Relaxed structures: TiIrCo4

In TiIrCo4, every Ir atom was replaced by Al, Ni, Rh or Ag. Each began in the structure of TiIrCo4, and the atoms and the lattice relaxed within its symmetry.

TiAlCo4 (F-43m), spin-polarized, relaxed in r2SCAN (doubtful):
{"group": "F-43m", "cell": {"a": 6.644}, "sites": [["Al", "4c", 0.25, 0.25, 0.25], ["Co", "16e", 0.1252, 0.1252, 0.6252], ["Ti", "4a", 0, 0, 0]]}

TiAlCo4 (F-43m), spin-polarized, relaxed in PBEsol:
{"group": "F-43m", "cell": {"a": 6.525}, "sites": [["Al", "4c", 0.25, 0.25, 0.25], ["Co", "16e", 0.1243, 0.1243, 0.6243], ["Ti", "4a", 0, 0, 0]]}

TiAgCo4 (F-43m), spin-polarized, relaxed in PBEsol (doubtful):
{"group": "F-43m", "cell": {"a": 6.635}, "sites": [["Ag", "4c", 0.25, 0.25, 0.25], ["Co", "16e", 0.1251, 0.1251, 0.6251], ["Ti", "4a", 0, 0, 0]]}

TiNiCo4 (F-43m), held on the lattice of TiIrCo4, spin-polarized, relaxed in r2SCAN (doubtful):
{"group": "F-43m", "cell": {"a": 6.624}, "sites": [["Co", "16e", 0.1249, 0.1249, 0.6249], ["Ni", "4c", 0.25, 0.25, 0.25], ["Ti", "4a", 0, 0, 0]]}

TiNiCo4 (F-43m), held on the lattice of TiIrCo4, spin-polarized, relaxed in PBEsol (doubtful):
{"group": "F-43m", "cell": {"a": 6.559}, "sites": [["Co", "16e", 0.1242, 0.1242, 0.6242], ["Ni", "4c", 0.25, 0.25, 0.25], ["Ti", "4a", 0, 0, 0]]}
